Crystal record: In2Al2NSb3 (Amm2)

In2Al2NSb3 was derived from In2Al2NAs3 (Amm2; itself made from InAs by substitution) by replacing As by Sb.

Structure relaxed by r2SCAN in our DFT code. Relaxed separately: the hybrid HSE06 (our DFT code) and PBEsol (our DFT code).

Computing times, on virtual CPUs of a shared AMD EPYC server
Method | k-points | One run
r2SCAN (our DFT code) | 10×6×6 | 2.8 min on 1 CPU
r2SCAN (VASP) | 10×6×6 | not given
PBEsol (our DFT code) | 10×6×6 | 88 s on 1 CPU
rSCAN (VASP) | 10×6×6 | not given
HSE06 (our DFT code) | 10×6×6 | 54 s on 12 CPUs
One run is the wall time to compute the 8-atom cell from scratch, at fixed geometry with those k-points, plus any analysis of its bands, orbitals and charges, which differs between methods.

An atom moved by 1.0 Å as the cell relaxed, so its bonds may not be those that it was built with. The cell's proportions changed by 41% as it relaxed. A machine-learned potential finds that this structure, once disturbed, distorts and gains at least 20 meV per atom. Spin-orbit coupling is left out of the properties listed below, though the crystal holds Sb.

Property | Method and value
Band gap (eV) | r2SCAN gives 0.10, HSE06 gives 0.28, PBEsol gives 0.00
Formation energy (eV/atom) | r2SCAN gives −0.145, HSE06 gives −0.105, PBEsol gives −0.032
Volume per atom (Å³) | r2SCAN gives 28.01, HSE06 gives 27.91, PBEsol gives 27.37
Highest TO phonon at Γ (cm⁻¹) | r2SCAN gives 925, HSE06 gives 942, PBEsol gives 883

At 0 K, r2SCAN finds it unstable, with imaginary vibration at the zone centre (down to 43i cm⁻¹), though local-orbital LDA in the program CP2K finds no imaginary vibration at the zone centre.

The crystal is orthorhombic, Amm2 (No. 38), with a = 4.396 Å, b = 7.170 Å, c = 14.216 Å. Its sites are N 2b (1/2, 0, 0.5562); Al 4e (1/2, 0.273, 0.1078); Sb 4d (0, 0.202, 0.2130), 2b (1/2, 0, 0.9781); In 2a (0, 0, 0.8561), 2a (0, 0, 0.4680). Al has 1 N at 1.78 and 3 Sb at 2.69 to 2.71 Å.